Relaxed structures: CoAl3

One point defect at a time was put into CoAl3: Co-on-Al antisite (site 1 of 7); Al vacancy (site 5 of 7). The perfect cell has 32 atoms. Its lattice was held, and the atoms relaxed.

CoAl3 (P-1), relaxed in r2SCAN:
{"group": "P-1", "cell": {"a": 4.05, "b": 7.43, "c": 8.664, "alpha": 115.13, "beta": 103.52, "gamma": 90.0}, "sites": [["Al", "1a", 0, 0, 0], ["Al", "1e", 0.5, 0.5, 0], ["Al", "2i", 0.1285, 0.6616, 0.257], ["Al", "2i", 0.2, 0.3986, 0.3999], ["Al", "2i", 0.2443, 0.0986, 0.4885], ["Al", "2i", 0.4088, 0.1016, 0.8175], ["Al", "2i", 0.414, 0.7288, 0.8281], ["Co", "2i", 0.0121, 0.3219, 0.0241], ["Co", "2i", 0.2834, 0.7772, 0.5669]]}

CoAl3 (P-1), relaxed in PBEsol:
{"group": "P-1", "cell": {"a": 4.049, "b": 7.431, "c": 8.671, "alpha": 64.72, "beta": 76.5, "gamma": 90.0}, "sites": [["Al", "1a", 0, 0, 0], ["Al", "1e", 0.5, 0.5, 0], ["Al", "2i", 0.1286, 0.6596, 0.7428], ["Al", "2i", 0.2006, 0.398, 0.5988], ["Al", "2i", 0.2427, 0.0969, 0.5145], ["Al", "2i", 0.4086, 0.1007, 0.1827], ["Al", "2i", 0.4136, 0.7257, 0.1729], ["Co", "2i", 0.0109, 0.3211, 0.978], ["Co", "2i", 0.2835, 0.777, 0.433]]}

CoAl3 (P-1), relaxed in r2SCAN+rVV10:
{"group": "P-1", "cell": {"a": 4.045, "b": 7.421, "c": 8.65, "alpha": 64.82, "beta": 76.48, "gamma": 90.0}, "sites": [["Al", "1a", 0, 0, 0], ["Al", "1e", 0.5, 0.5, 0], ["Al", "2i", 0.1285, 0.6618, 0.7429], ["Al", "2i", 0.1999, 0.3986, 0.6003], ["Al", "2i", 0.244, 0.0983, 0.5121], ["Al", "2i", 0.4088, 0.1016, 0.1825], ["Al", "2i", 0.414, 0.7285, 0.1719], ["Co", "2i", 0.0121, 0.322, 0.9759], ["Co", "2i", 0.2835, 0.7772, 0.433]]}
